Relaxed structures: TaCo5

In TaCo5, one Ta atom in 6 was replaced by Zr or Hf. All runs used one cell of 36 atoms, in which the atoms and the lattice relaxed.

Zr substituting for Ta in TaCo5 (Cmmm), 1 in 6, spin-polarized, relaxed in r2SCAN:
{"group": "Cmmm", "cell": {"a": 10.714, "b": 11.022, "c": 7.173}, "sites": [["Co", "4i", 0, 0.3236, 0], ["Co", "4j", 0, 0.3261, 0.5], ["Co", "4l", 0, 0.5, 0.2486], ["Co", "8n", 0, 0.1777, 0.2543], ["Co", "8o", 0.1694, 0, 0.2545], ["Co", "8p", 0.1683, 0.1771, 0], ["Co", "8q", 0.1666, 0.176, 0.5], ["Co", "16r", 0.167, 0.3254, 0.2506], ["Ta", "2d", 0, 0, 0.5], ["Ta", "4g", 0.1673, 0.5, 0], ["Ta", "4h", 0.1662, 0.5, 0.5], ["Zr", "2a", 0, 0, 0]]}

Zr substituting for Ta in TaCo5 (Cmmm), 1 in 6, spin-polarized, relaxed in PBEsol:
{"group": "Cmmm", "cell": {"a": 10.686, "b": 10.768, "c": 7.108}, "sites": [["Co", "4i", 0, 0.3248, 0], ["Co", "4j", 0, 0.3265, 0.5], ["Co", "4l", 0, 0.5, 0.2481], ["Co", "8n", 0, 0.1776, 0.2541], ["Co", "8o", 0.1692, 0, 0.2544], ["Co", "8p", 0.1686, 0.1764, 0], ["Co", "8q", 0.1668, 0.1748, 0.5], ["Co", "16r", 0.1668, 0.3252, 0.2503], ["Ta", "2d", 0, 0, 0.5], ["Ta", "4g", 0.1674, 0.5, 0], ["Ta", "4h", 0.1657, 0.5, 0.5], ["Zr", "2a", 0, 0, 0]]}

Zr substituting for Ta in TaCo5 (Cmmm), 1 in 6, spin-polarized, relaxed in r2SCAN+rVV10:
{"group": "Cmmm", "cell": {"a": 10.684, "b": 10.979, "c": 7.152}, "sites": [["Co", "4i", 0, 0.3235, 0], ["Co", "4j", 0, 0.326, 0.5], ["Co", "4l", 0, 0.5, 0.2486], ["Co", "8n", 0, 0.1777, 0.2542], ["Co", "8o", 0.1693, 0, 0.2544], ["Co", "8p", 0.1682, 0.1772, 0], ["Co", "8q", 0.1666, 0.1759, 0.5], ["Co", "16r", 0.167, 0.3254, 0.2506], ["Ta", "2d", 0, 0, 0.5], ["Ta", "4g", 0.1672, 0.5, 0], ["Ta", "4h", 0.1661, 0.5, 0.5], ["Zr", "2a", 0, 0, 0]]}

Hf substituting for Ta in TaCo5 (Cmmm), 1 in 6, spin-polarized, relaxed in r2SCAN:
{"group": "Cmmm", "cell": {"a": 10.704, "b": 11.017, "c": 7.168}, "sites": [["Co", "4i", 0, 0.324, 0], ["Co", "4j", 0, 0.3257, 0.5], ["Co", "4l", 0, 0.5, 0.2487], ["Co", "8n", 0, 0.1772, 0.2533], ["Co", "8o", 0.169, 0, 0.254], ["Co", "8p", 0.1678, 0.1769, 0], ["Co", "8q", 0.1666, 0.1759, 0.5], ["Co", "16r", 0.167, 0.3254, 0.2505], ["Hf", "2a", 0, 0, 0], ["Ta", "2d", 0, 0, 0.5], ["Ta", "4g", 0.1675, 0.5, 0], ["Ta", "4h", 0.1664, 0.5, 0.5]]}

Hf substituting for Ta in TaCo5 (Cmmm), 1 in 6, spin-polarized, relaxed in PBEsol:
{"group": "Cmmm", "cell": {"a": 10.681, "b": 10.764, "c": 7.104}, "sites": [["Co", "4i", 0, 0.325, 0], ["Co", "4j", 0, 0.3262, 0.5], ["Co", "4l", 0, 0.5, 0.2483], ["Co", "8n", 0, 0.1772, 0.2535], ["Co", "8o", 0.1689, 0, 0.254], ["Co", "8p", 0.1683, 0.1762, 0], ["Co", "8q", 0.1667, 0.1748, 0.5], ["Co", "16r", 0.1668, 0.3252, 0.2502], ["Hf", "2a", 0, 0, 0], ["Ta", "2d", 0, 0, 0.5], ["Ta", "4g", 0.1674, 0.5, 0], ["Ta", "4h", 0.166, 0.5, 0.5]]}

Hf substituting for Ta in TaCo5 (Cmmm), 1 in 6, spin-polarized, relaxed in r2SCAN+rVV10:
{"group": "Cmmm", "cell": {"a": 10.674, "b": 10.972, "c": 7.147}, "sites": [["Co", "4i", 0, 0.3239, 0], ["Co", "4j", 0, 0.3257, 0.5], ["Co", "4l", 0, 0.5, 0.2488], ["Co", "8n", 0, 0.1772, 0.2533], ["Co", "8o", 0.1689, 0, 0.2538], ["Co", "8p", 0.1678, 0.1768, 0], ["Co", "8q", 0.1666, 0.1759, 0.5], ["Co", "16r", 0.167, 0.3253, 0.2505], ["Hf", "2a", 0, 0, 0], ["Ta", "2d", 0, 0, 0.5], ["Ta", "4g", 0.1673, 0.5, 0], ["Ta", "4h", 0.1664, 0.5, 0.5]]}
